Relaxed structures: WReS4

In WReS4 at 6 GPa, every Re atom was replaced by Nb, Hf or Ta. Each began in the structure of WReS4, and the atoms and the lattice relaxed at 6 GPa within its symmetry.

WNbS4 (P21/m), at 6 GPa, relaxed in PBE+D3(BJ) (VASP):
{"group": "P2_1/m", "cell": {"a": 5.609, "b": 3.194, "c": 11.329, "beta": 98.79}, "sites": [["Nb", "2e", 0.2517, 0.75, 0.5013], ["S", "2e", 0.0389, 0.25, 0.3599], ["S", "2e", 0.1353, 0.75, 0.151], ["S", "2e", 0.3817, 0.75, 0.8799], ["S", "2e", 0.4624, 0.25, 0.6426], ["W", "2e", 0.2045, 0.25, 0.005]]}

WHfS4 (P21/m), at 6 GPa, relaxed in PBE+D3(BJ) (VASP):
{"group": "P2_1/m", "cell": {"a": 5.837, "b": 3.339, "c": 11.161, "beta": 99.04}, "sites": [["Hf", "2e", 0.2512, 0.75, 0.5016], ["S", "2e", 0.0398, 0.25, 0.3612], ["S", "2e", 0.1389, 0.75, 0.1482], ["S", "2e", 0.3821, 0.75, 0.8867], ["S", "2e", 0.4602, 0.25, 0.6413], ["W", "2e", 0.1996, 0.25, 0.0045]]}

WTaS4 (P21/m), at 6 GPa, relaxed in PBE+D3(BJ) (VASP):
{"group": "P2_1/m", "cell": {"a": 5.619, "b": 3.204, "c": 11.36, "beta": 98.84}, "sites": [["S", "2e", 0.0388, 0.25, 0.3607], ["S", "2e", 0.1358, 0.75, 0.1504], ["S", "2e", 0.3816, 0.75, 0.8808], ["S", "2e", 0.4619, 0.25, 0.6414], ["Ta", "2e", 0.2515, 0.75, 0.5011], ["W", "2e", 0.2038, 0.25, 0.005]]}

WTaS4 (P21/m), at 6 GPa, relaxed in r2SCAN+rVV10 (VASP):
{"group": "P2_1/m", "cell": {"a": 5.667, "b": 3.251, "c": 11.527, "beta": 98.46}, "sites": [["S", "2e", 0.0423, 0.25, 0.3648], ["S", "2e", 0.1385, 0.75, 0.147], ["S", "2e", 0.3817, 0.75, 0.8858], ["S", "2e", 0.4581, 0.25, 0.637], ["Ta", "2e", 0.2513, 0.75, 0.5009], ["W", "2e", 0.1995, 0.25, 0.0045]]}
